Relaxed structures: CsRbHOCl

One point defect at a time was put into CsRbHOCl: H vacancy; Cl vacancy; O interstitial. The perfect cell has 30 atoms. Its lattice was held, and the atoms relaxed.

CsRbHOCl (Cm), relaxed in PBEsol:
{"group": "Cm", "cell": {"a": 13.277, "b": 4.316, "c": 4.513, "beta": 94.21}, "sites": [["Cl", "2a", 0.2188, 0.5, 0.9425], ["Cs", "2a", 0.0001, 0, 0.0095], ["H", "2a", 0.0486, 0.5, 0.554], ["O", "2a", 0.4762, 0, 0.4993], ["Rb", "2a", 0.2822, 0, 0.4594]]}

CsRbHOCl (Cm), relaxed in r2SCAN+D4:
{"group": "Cm", "cell": {"a": 13.292, "b": 4.349, "c": 4.577, "beta": 91.7}, "sites": [["Cl", "2a", 0.2209, 0.5, 0.9731], ["Cs", "2a", 0.4997, 0.5, 0.9994], ["H", "2a", 0.0484, 0.5, 0.5169], ["O", "2a", 0.4761, 0, 0.496], ["Rb", "2a", 0.2809, 0, 0.4792]]}

CsRbHOCl (Cm), relaxed in HSE06:
{"group": "Cm", "cell": {"a": 13.76, "b": 4.389, "c": 4.595, "beta": 91.11}, "sites": [["Cl", "2a", 0.2233, 0.5, 0.9803], ["Cs", "2a", 0.0003, 0, 0.9981], ["H", "2a", 0.0437, 0.5, 0.5094], ["O", "2a", 0.474, 0, 0.4922], ["Rb", "2a", 0.2846, 0, 0.4846]]}

A neutral H vacancy in CsRbHOCl (Cm), 30-atom cell, spin-polarized, relaxed in r2SCAN:
29
Lattice="-0.2676 0 9.1722 6.7034 6.544 0.0021 -6.7034 6.544 -0.0021" pbc="T T T"
Cs 0.014 4.378 0.006
Cs 0.014 8.71 0.006
Rb 3.737 4.37 2.2
Rb -3.184 6.544 2.19
Rb 3.737 8.718 2.2
O -0.366 2.166 2.261
O -0.64 6.544 2.259
O -0.366 10.922 2.261
H 0.591 2.179 2.374
H 0.591 10.909 2.374
Cl -3.871 4.356 4.466
Cs -0.111 4.395 4.548
Cl 2.88 6.544 4.483
Cl -3.871 8.732 4.466
Cs -0.111 8.693 4.548
Cs 6.566 6.544 4.6
O -0.517 2.211 6.849
Rb 3.59 4.353 6.784
Rb -3.093 6.544 6.781
Rb 3.59 8.735 6.784
O -0.517 10.877 6.849
H 0.442 2.214 6.946
O -0.496 6.544 6.85
H 0.442 10.874 6.946
H 0.462 6.544 6.956
Cl -4.002 4.357 9.04
Cl 2.726 6.544 9.039
Cl -4.002 8.731 9.04
Cs 6.426 6.544 9.139

A neutral H vacancy in CsRbHOCl (Cm), 30-atom cell, spin-polarized, relaxed in PBEsol:
29
Lattice="-0.4658 0 9.0147 6.6371 6.4747 -0.1447 -6.6371 6.4747 0.1447" pbc="T T T"
Cs 6.616 6.475 -0.132
Cs 0.008 4.326 0.048
Cs 0.008 8.623 0.048
Rb 3.663 4.318 2.006
Rb 3.663 8.632 2.006
Rb -3.186 6.475 2.133
O -0.402 2.149 2.244
O -0.711 6.475 2.248
O -0.402 10.8 2.244
H 0.541 2.155 2.493
H 0.541 10.794 2.493
Cl 2.767 6.475 4.23
Cl -3.962 4.31 4.345
Cl -3.962 8.64 4.345
Cs 6.4 6.475 4.422
Cs -0.199 4.368 4.505
Cs -0.199 8.582 4.505
Rb 3.418 4.303 6.507
Rb 3.418 8.647 6.507
Rb -3.204 6.475 6.648
O -0.651 2.196 6.761
O -0.634 6.475 6.758
O -0.651 10.754 6.761
H 0.299 2.192 6.977
H 0.314 6.475 6.988
H 0.299 10.757 6.977
Cl 2.469 6.475 8.705
Cl -4.19 4.312 8.838
Cl -4.19 8.638 8.838

A neutral H vacancy in CsRbHOCl (Cm), 30-atom cell, spin-polarized, relaxed in r2SCAN+D4:
29
Lattice="-0.2695 0 9.1492 6.6461 6.5234 -0.001 -6.6461 6.5234 0.001" pbc="T T T"
Cs 0.01 4.364 0.007
Cs 0.01 8.682 0.007
Rb 3.696 4.356 2.192
Rb -3.176 6.523 2.184
Rb 3.696 8.69 2.192
O -0.355 2.157 2.256
O -0.639 6.523 2.254
O -0.355 10.89 2.256
H 0.601 2.171 2.373
H 0.601 10.876 2.373
Cl -3.843 4.341 4.456
Cs -0.118 4.381 4.537
Cl 2.844 6.523 4.467
Cl -3.843 8.706 4.456
Cs -0.118 8.665 4.537
Cs 6.505 6.523 4.587
O -0.508 2.205 6.832
Rb 3.546 4.341 6.763
Rb -3.08 6.523 6.764
O -0.488 6.523 6.835
Rb 3.546 8.706 6.763
O -0.508 10.842 6.832
H 0.45 2.207 6.93
H 0.47 6.523 6.937
H 0.45 10.839 6.93
Cl -3.974 4.342 9.016
Cl 2.694 6.523 9.015
Cl -3.974 8.705 9.016
Cs 6.364 6.523 9.112

A neutral Cl vacancy in CsRbHOCl (Cm), 30-atom cell, spin-polarized, relaxed in r2SCAN:
29
Lattice="-0.2676 0 9.1722 6.7034 6.544 0.0021 -6.7034 6.544 -0.0021" pbc="T T T"
Cs 0.006 4.377 0.002
Cs -6.695 6.544 -0.001
Cs 0.006 8.711 0.002
Rb 3.729 4.373 2.208
Rb -3.019 6.544 2.201
Rb 3.729 8.715 2.208
O -0.38 2.175 2.275
O -0.428 6.544 2.283
O -0.38 10.913 2.275
H 0.579 2.193 2.361
H 0.531 6.544 2.393
H 0.579 10.895 2.361
Cl -3.865 4.349 4.472
Cl -3.865 8.739 4.472
Cs -0.193 4.336 4.586
Cs -6.747 6.544 4.589
Cs -0.193 8.752 4.586
Rb 3.596 4.37 6.796
Rb -3.145 6.544 6.798
Rb 3.596 8.718 6.796
O -0.513 2.177 6.864
O -0.555 6.544 6.853
H 0.408 6.544 6.917
O -0.513 10.911 6.864
H 0.444 2.192 6.974
H 0.444 10.896 6.974
Cl -3.997 4.35 9.058
Cl 2.721 6.544 9.058
Cl -3.997 8.738 9.058

A neutral Cl vacancy in CsRbHOCl (Cm), 30-atom cell, spin-polarized, relaxed in PBEsol:
29
Lattice="-0.4658 0 9.0147 6.6371 6.4747 -0.1447 -6.6371 6.4747 0.1447" pbc="T T T"
Cs 0.004 4.326 0.042
Cs 0.004 8.623 0.042
Cs -6.634 6.475 0.188
Rb 3.654 4.321 1.991
Rb 3.654 8.629 1.991
Rb -3.038 6.475 2.134
O -0.421 2.15 2.259
O -0.478 6.475 2.263
O -0.421 10.799 2.259
H 0.481 6.475 2.446
H 0.53 2.169 2.479
H 0.53 10.78 2.479
Cl -3.947 4.298 4.34
Cl -3.947 8.652 4.34
Cs -0.298 4.29 4.546
Cs -0.298 8.659 4.546
Cs -6.778 6.475 4.705
Rb 3.415 4.32 6.509
Rb 3.415 8.629 6.509
Rb -3.234 6.475 6.653
O -0.66 2.155 6.768
O -0.672 6.475 6.755
O -0.66 10.795 6.768
H 0.287 6.475 6.938
H 0.288 2.164 6.998
H 0.288 10.785 6.998
Cl 2.467 6.475 8.7
Cl -4.184 4.309 8.839
Cl -4.184 8.64 8.839

A neutral Cl vacancy in CsRbHOCl (Cm), 30-atom cell, spin-polarized, relaxed in r2SCAN+D4:
29
Lattice="-0.2695 0 9.1492 6.6461 6.5234 -0.001 -6.6461 6.5234 0.001" pbc="T T T"
Cs -0.001 4.361 0.004
Cs -6.641 6.523 0.003
Cs -0.001 8.686 0.004
Rb 3.683 4.363 2.198
Rb -3.003 6.523 2.193
Rb 3.683 8.683 2.198
O -0.373 2.168 2.27
O -0.416 6.523 2.278
O -0.373 10.879 2.27
H 0.585 2.184 2.361
H 0.542 6.523 2.393
H 0.585 10.862 2.361
Cl -3.839 4.337 4.458
Cl -3.839 8.71 4.458
Cs -0.189 4.326 4.575
Cs -6.708 6.523 4.582
Cs -0.189 8.721 4.575
O -0.507 2.17 6.849
Rb 3.549 4.36 6.771
Rb -3.13 6.523 6.778
O -0.543 6.523 6.837
Rb 3.549 8.687 6.771
O -0.507 10.877 6.849
H 0.419 6.523 6.913
H 0.449 2.184 6.96
H 0.449 10.863 6.96
Cl -3.971 4.336 9.032
Cl 2.686 6.523 9.028
Cl -3.971 8.711 9.032

A neutral O interstitial in CsRbHOCl (Cm), 30-atom cell, relaxed in r2SCAN:
31
Lattice="-0.2676 0 9.1722 6.7034 6.544 0.0021 -6.7034 6.544 -0.0021" pbc="T T T"
Cl -3.816 8.725 0.028
Cs -0.129 4.407 0.06
Cs 6.575 6.5 0.062
Cs -0.107 8.725 0.077
Rb 3.672 4.436 2.244
Rb -3.032 6.471 2.242
Rb 3.594 8.725 2.228
O -0.517 2.181 2.325
O -0.433 6.51 2.332
O -0.433 10.941 2.332
H 0.444 2.181 2.393
H 0.52 6.509 2.473
H 0.52 10.942 2.473
Cl -3.799 8.725 4.348
Cl -3.976 4.352 4.51
Cl 2.727 6.555 4.512
Cs -0.238 8.725 4.617
Cs -0.215 4.308 4.695
Cs 6.488 6.599 4.697
O 0.651 2.181 6.772
Rb 3.418 4.306 6.784
Rb -3.285 6.601 6.782
Rb 3.342 8.725 6.835
O -0.679 6.556 6.924
O -0.679 10.895 6.924
O -0.799 2.181 7.024
H 0.279 6.551 7.018
H 0.279 10.899 7.018
H 1.055 2.181 7.66
Cl -4.12 4.378 9.065
Cl 2.583 6.529 9.067

A neutral O interstitial in CsRbHOCl (Cm), 30-atom cell, relaxed in PBEsol:
31
Lattice="-0.4658 0 9.0147 6.6371 6.4747 -0.1447 -6.6371 6.4747 0.1447" pbc="T T T"
Cs 6.525 6.449 -0.051
Cs -0.112 4.343 0.093
Cs -0.097 8.633 0.122
Rb 3.522 8.633 2.047
Rb 3.584 4.391 2.08
Rb -3.053 6.401 2.225
O -0.551 2.158 2.302
O -0.482 6.439 2.311
O -0.482 10.827 2.311
H 0.404 2.158 2.498
H 0.459 6.444 2.567
H 0.459 10.822 2.567
Cl 2.558 6.491 4.263
Cl -3.915 8.633 4.284
Cl -4.079 4.3 4.408
Cs 6.285 6.508 4.493
Cs -0.352 4.283 4.638
Cs -0.364 8.633 4.585
Rb 3.254 4.279 6.531
O 0.483 2.158 6.588
Rb 3.167 8.633 6.571
Rb -3.383 6.512 6.676
O -0.81 6.483 6.827
O -0.81 10.783 6.827
O -0.946 2.158 6.895
H 0.143 6.48 7.034
H 0.143 10.786 7.034
H 0.942 2.158 7.471
Cl 2.338 6.46 8.748
Cl -4.299 4.332 8.893
Cl -4.198 8.633 9.049

A neutral O interstitial in CsRbHOCl (Cm), 30-atom cell, relaxed in r2SCAN+D4:
31
Lattice="-0.2695 0 9.1492 6.6461 6.5234 -0.001 -6.6461 6.5234 0.001" pbc="T T T"
Cl -3.777 8.698 0.037
Cs -0.132 4.391 0.059
Cs 6.515 6.481 0.058
Cs -0.108 8.698 0.079
Rb 3.634 4.427 2.234
Rb -3.012 6.445 2.235
Rb 3.547 8.698 2.215
O -0.511 2.174 2.316
O -0.418 6.488 2.33
O -0.418 10.908 2.33
H 0.45 2.174 2.394
H 0.534 6.486 2.476
H 0.534 10.91 2.476
Cl -3.784 8.698 4.325
Cl -3.947 4.34 4.497
Cl 2.699 6.533 4.496
Cs -0.242 8.698 4.606
Cs -0.222 4.294 4.682
Cs 6.424 6.578 4.681
O 0.649 2.174 6.76
Rb 3.373 4.286 6.76
Rb -3.273 6.586 6.761
Rb 3.289 8.698 6.811
O -0.671 6.537 6.906
O -0.671 10.859 6.906
O -0.802 2.174 7.003
H 0.287 6.53 7.006
H 0.287 10.866 7.006
H 1.048 2.174 7.651
Cl -4.094 4.367 9.036
Cl 2.552 6.505 9.036

A neutral O interstitial in CsRbHOCl (Cm), 30-atom cell, relaxed in HSE06:
31
Lattice="-0.2268 0 9.1867 6.88 6.5839 0.0371 -6.88 6.5839 -0.0371" pbc="T T T"
Cs -0.133 4.439 0.065
Cs 6.747 6.534 0.102
Cs -0.103 8.779 0.06
Rb -3.087 6.537 2.242
Rb 3.793 4.436 2.279
O -0.481 6.562 2.316
Rb 3.754 8.779 2.282
O -0.481 10.995 2.316
O -0.527 2.195 2.361
H 0.434 2.195 2.372
H 0.472 6.561 2.426
H 0.472 10.996 2.426
Cl -3.78 8.779 4.403
Cl -4.036 4.38 4.519
Cl 2.844 6.594 4.556
Cs -0.217 8.779 4.619
Cs -0.191 4.349 4.697
Cs 6.689 6.624 4.734
O 0.633 2.195 6.743
Rb 3.608 4.363 6.839
Rb -3.272 6.61 6.802
O -0.662 6.586 6.938
Rb 3.52 8.779 6.887
O -0.662 10.971 6.938
H 0.295 6.586 7.003
H 0.295 10.971 7.003
O -0.777 2.195 7.078
H 1.099 2.195 7.595
Cl -4.153 4.396 9.101
Cl 2.727 6.578 9.138
Cl -4.187 8.779 9.156
